Crystal record: Ni7ZnO8 (Amm2)

The starting structure is that of MgZn7O8 (P3m1), with Zn replaced by Ni, and Mg replaced by Zn.

Method
VASP relaxed the atoms and the lattice in PBE+U, with PBE PAW potentials (O, Ni_pv, Zn), a 520 eV cutoff, Gaussian smearing of 0.05 eV, U = 6.2 eV on Ni d and 4×4×6 k-points along the computed cell's own vectors. r2SCAN was run once at that geometry, with no U, from the same starting spins. The spins are collinear and spin–orbit coupling is left out, so no moment has an orbital part. An atom's moment is the part within a sphere round it, so the atoms' moments needn't add up to the cell's. In a test, such moments on V to Ni lay typically 0.2 to 0.4 μB from measured ordered moments. In a test, a search of spin orders like the one below ended with antiparallel spins for three in four known antiferromagnets, and with parallel ones for seven in eight ferromagnets.

Computing times, on virtual CPUs of a shared server
Method | k-points | Work | Runs | Total CPU time
PBE+U (VASP) | 4×4×6 | 1 cell of 16 atoms, relaxed | 13 | 8.1 h
r2SCAN (VASP) | 4×4×6 | 1 cell of 16 atoms, fixed geometry | 1 | 43 min
A total includes any relaxation, mostly from another method's geometry, and further runs for band edges, spin states, other properties or references, whose cells and meshes can differ.

A machine-learned potential finds that the relaxed structure, once disturbed, distorts and gains about 122 meV per atom or more. The atoms moved far, or the cell changed much in shape, as it relaxed. So its bonds may not be those of the starting structure. The PBE+U formation energy is against the pure elements, each relaxed by the same method but with no U on Ni. It includes the fitted corrections of Wang et al. (2021) that the Materials Project uses: −0.687 eV for each O and −2.541 eV for each Ni. In a test on known compounds, such values lay typically 0.05 eV per atom from measured enthalpies, and over 0.18 in one case of ten. It doesn't show whether the crystal is stable against other compounds.

Structure
The crystal is orthorhombic (Amm2). Its 16-atom cell in fractional coordinates:
a, b, c = 6.911, 7.159, 4.21 Å; α, β, γ = 90°, 90°, 121.2°
O 0.0569 0.0284 0.9395
O 0.6108 0.3054 0.4395
O 0.9579 0.4789 0.9395
O 0.5059 0.5229 0.9395
O 0.5059 0.983 0.9395
O 0.164 0.8113 0.4395
O 0.7034 0.8517 0.4395
O 0.164 0.3527 0.4395
Ni 0.5058 0.9827 0.4395
Ni 0.1625 0.8098 0.9395
Ni 0.7073 0.8537 0.9395
Ni 0.958 0.479 0.4395
Ni 0.5058 0.5231 0.4395
Ni 0.1625 0.3527 0.9395
Ni 0.6112 0.3056 0.9395
Zn 0.0515 0.0258 0.4395

Spin moments in μB, in the same order of atoms:
PBE+U: 0.03 −0.02 −0.03 0.03 0.03 0.06 0.00 0.06 1.79 1.79 −1.79 −1.79 1.79 1.79 −1.79 0.00
r2SCAN: 0.07 −0.02 −0.05 0.04 0.04 0.09 0.02 0.09 1.66 1.64 −1.64 −1.64 1.66 1.64 −1.65 0.00

Results
Property | Method and value
Net spin moment of the 16-atom cell | PBE+U gives 2.00 μB, r2SCAN gives 1.98 μB
Formation energy | PBE+U gives −1.158 eV/atom
Volume | PBE+U gives 11.13 Å³ per atom

In PBE+U the state given has antiparallel spins that don't cancel, and a gap at the computed k-points. Its spins started with sizes of 3 μB on Ni. The crystal was first relaxed from a start with parallel spins, and two other patterns of signs were then tried at that geometry. The lower lay 162 meV per atom of Ni below the first state, so it was relaxed in its turn and is the one given. The first had parallel spins, with a net moment of 14.00 μB for this cell. An order that wasn't tried may lie lower. The relaxation kept the symmetry of the atoms and their starting spins. Any distortions of under 0.02 Å were then averaged out. The crystal started in the space group P3m1 and ended in Amm2. That change may belong to this one state at 0 K, and need not be seen in a sample.